Orthorhombic Hf3Ti3In2 from first principles

This crystal was modelled from Ti3In (I4/mmm) by replacing 50% of the Ti by Hf in an ordered pattern.

Structure relaxed by r2SCAN in our DFT code. Relaxed separately: the hybrid HSE06 (our DFT code), PBEsol (our DFT code) and the machine-learned potential PET-OMAD-S.

Computing times, on virtual CPUs of a shared AMD EPYC server
Method | k-points | One run
r2SCAN (our DFT code) | 7×7×6 | 1.7 min on 1 CPU
r2SCAN (VASP) | 7×7×6 | not given
PBEsol (our DFT code) | 7×7×6 | 76 s on 1 CPU
r2SCAN+D3(BJ)-ATM (our DFT code) | 7×7×6 | 70 s on 1 CPU
HSE06 (our DFT code) | 6×6×5 | 72 s on 6 CPUs
HISS (our DFT code) | 6×6×5 | 84 s on 6 CPUs
PET-OMAD-S | n/a | under 1 s on 1 CPU
One run is the wall time to compute the 8-atom cell from scratch, at fixed geometry with those k-points, plus any analysis of its bands, orbitals and charges, which differs between methods.

HSE06 tends to make a metal's bands too wide and its moments too large, so a GGA is often nearer to measurement. The density of states is a broadened average over interpolated bands, and can be 20% or more from the value at the Fermi level itself. A review of the runs doubts the density of states, as the average over energy may be far from the value at the Fermi level itself, and can even change the other way.

The crystal is orthorhombic (C222). Its primitive cell in fractional coordinates:
a, b, c = 5.427, 5.427, 5.92 Å; α, β, γ = 90°, 90°, 66.13°
Ti 0 0 0
Ti 0.5 0 0.2487
Ti 0 0.5 0.7513
Hf 0.5 0.5 0.5
Hf 0 0.5 0.2475
Hf 0.5 0 0.7525
In 0.5 0.5 0
In 0 0 0.5

Formation energy (eV/atom): r2SCAN gives −0.163, HSE06 gives −0.127, PBEsol gives −0.148, PET-OMAD-S gives −0.153
Volume per atom (Å³): r2SCAN gives 19.93, HSE06 gives 20.04, PBEsol gives 19.33, PET-OMAD-S gives 19.34
Bulk modulus (GPa): PBEsol gives 114, PET-OMAD-S gives 109
Density of states within 0.4 eV of E_F (states/eV per atom): r2SCAN gives 0.90, HSE06 gives 0.63, PBEsol gives 1.00
Shear modulus (GPa): PBEsol gives 62, PET-OMAD-S gives 52
Debye temperature from elasticity (K): PBEsol gives 311, PET-OMAD-S gives 287

It has no band gap in r2SCAN, and the states at the Fermi level are mainly Ti d and Hf d. It has none in HSE06 or HISS either.

At 0 K, r2SCAN finds no imaginary vibration at the zone centre. Its r2SCAN energy of mixing from Ti3In and Hf3In in the I4/mmm structure is +23 meV/atom.